Relaxed structures: PdSBr

Biaxial strain was applied to PdSBr in the (001) plane. Positive strain is tensile. Indices refer to the conventional cell of the ordered crystal (C2/m). The atoms and the rest of the lattice relaxed, so that the only stress is the imposed one.

PdSBr (C2/m), unstable to distortion according to a learned potential, relaxed in rev-vdW-DF2 (VASP):
{"group": "C2/m", "cell": {"a": 12.87, "b": 3.452, "c": 7.149, "beta": 120.06}, "sites": [["Br", "4i", 0.1557, 0, 0.7059], ["Pd", "4i", 0.1859, 0, 0.2165], ["S", "4i", 0.0562, 0.5, 0.1696]]}

PdSBr (C2/m), unstable to distortion according to a learned potential, relaxed in vdW-DF-cx (SIESTA):
{"group": "C2/m", "cell": {"a": 12.933, "b": 3.445, "c": 6.91, "beta": 121.93}, "sites": [["Br", "4i", 0.1539, 0, 0.7106], ["Pd", "4i", 0.1892, 0, 0.228], ["S", "4i", 0.0582, 0.5, 0.1817]]}

PdSBr (C2/m), -1.5% biaxial strain in the (001) plane, relaxed in r2SCAN+rVV10 (VASP):
{"group": "C2/m", "cell": {"a": 12.719, "b": 3.385, "c": 7.088, "beta": 117.83}, "sites": [["Br", "4i", 0.1561, 0, 0.7037], ["Pd", "4i", 0.1834, 0, 0.2137], ["S", "4i", 0.0526, 0.5, 0.1652]]}

PdSBr (C2/m), -1.5% biaxial strain in the (001) plane, relaxed in rev-vdW-DF2 (VASP):
{"group": "C2/m", "cell": {"a": 12.682, "b": 3.4, "c": 7.127, "beta": 118.11}, "sites": [["Br", "4i", 0.1538, 0, 0.7035], ["Pd", "4i", 0.1848, 0, 0.2153], ["S", "4i", 0.0529, 0.5, 0.1671]]}

PdSBr (C2/m), -1.5% biaxial strain in the (001) plane, relaxed in vdW-DF-cx (SIESTA):
{"group": "C2/m", "cell": {"a": 12.731, "b": 3.393, "c": 6.865, "beta": 119.92}, "sites": [["Br", "4i", 0.1516, 0, 0.7095], ["Pd", "4i", 0.188, 0, 0.2262], ["S", "4i", 0.0548, 0.5, 0.1792]]}

PdSBr (C2/m), +1.5% biaxial strain in the (001) plane, relaxed in r2SCAN+rVV10 (VASP):
{"group": "C2/m", "cell": {"a": 13.101, "b": 3.488, "c": 7.158, "beta": 121.59}, "sites": [["Br", "4i", 0.1602, 0, 0.7075], ["Pd", "4i", 0.1853, 0, 0.2158], ["S", "4i", 0.0586, 0.5, 0.1695]]}

PdSBr (C2/m), +1.5% biaxial strain in the (001) plane, relaxed in rev-vdW-DF2 (VASP):
{"group": "C2/m", "cell": {"a": 13.066, "b": 3.504, "c": 7.188, "beta": 121.9}, "sites": [["Br", "4i", 0.1579, 0, 0.7071], ["Pd", "4i", 0.1868, 0, 0.2176], ["S", "4i", 0.0593, 0.5, 0.1718]]}

PdSBr (C2/m), +1.5% biaxial strain in the (001) plane, relaxed in vdW-DF-cx (SIESTA):
{"group": "C2/m", "cell": {"a": 12.776, "b": 3.497, "c": 6.964, "beta": 121.34}, "sites": [["Br", "4i", 0.1562, 0, 0.6018], ["Pd", "4i", 0.1902, 0, 0.1506], ["S", "4i", 0.0612, 0.5, 0.9384]]}

PdSBr (C2/m), +3% biaxial strain in the (001) plane, relaxed in r2SCAN+rVV10 (VASP):
{"group": "C2/m", "cell": {"a": 13.205, "b": 3.54, "c": 7.211, "beta": 122.7}, "sites": [["Br", "4i", 0.1625, 0, 0.6172], ["Pd", "4i", 0.186, 0, 0.155], ["S", "4i", 0.0612, 0.5, 0.9513]]}

PdSBr (C2/m), +3% biaxial strain in the (001) plane, relaxed in rev-vdW-DF2 (VASP):
{"group": "C2/m", "cell": {"a": 13.154, "b": 3.556, "c": 7.234, "beta": 122.89}, "sites": [["Br", "4i", 0.1603, 0, 0.613], ["Pd", "4i", 0.1875, 0, 0.1565], ["S", "4i", 0.0621, 0.5, 0.9507]]}

PdSBr (C2/m), +3% biaxial strain in the (001) plane, relaxed in vdW-DF-cx (SIESTA):
{"group": "C2/m", "cell": {"a": 12.561, "b": 3.548, "c": 7.043, "beta": 120.38}, "sites": [["Br", "4i", 0.1589, 0, 0.6076], ["Pd", "4i", 0.191, 0, 0.15], ["S", "4i", 0.0638, 0.5, 0.9418]]}

PdSBr (C2/m), +3% biaxial strain in the (001) plane, other dimensions held, relaxed in r2SCAN+rVV10 (VASP):
{"group": "C2/m", "cell": {"a": 13.297, "b": 3.54, "c": 7.171, "beta": 120.56}, "sites": [["Br", "4i", 0.1679, 0, 0.7098], ["Pd", "4i", 0.1813, 0, 0.21], ["S", "4i", 0.0582, 0.5, 0.1662]]}

PdSBr (C2/m), +3% biaxial strain in the (001) plane, other dimensions held, relaxed in rev-vdW-DF2 (VASP):
{"group": "C2/m", "cell": {"a": 13.26, "b": 3.556, "c": 7.203, "beta": 120.79}, "sites": [["Br", "4i", 0.1655, 0, 0.709], ["Pd", "4i", 0.1828, 0, 0.2112], ["S", "4i", 0.059, 0.5, 0.1682]]}

PdSBr (C2/m), +3% biaxial strain in the (001) plane, other dimensions held, relaxed in vdW-DF-cx (SIESTA):
{"group": "C2/m", "cell": {"a": 13.086, "b": 3.548, "c": 6.964, "beta": 121.05}, "sites": [["Br", "4i", 0.162, 0, 0.6132], ["Pd", "4i", 0.1867, 0, 0.1519], ["S", "4i", 0.0619, 0.5, 0.9434]]}
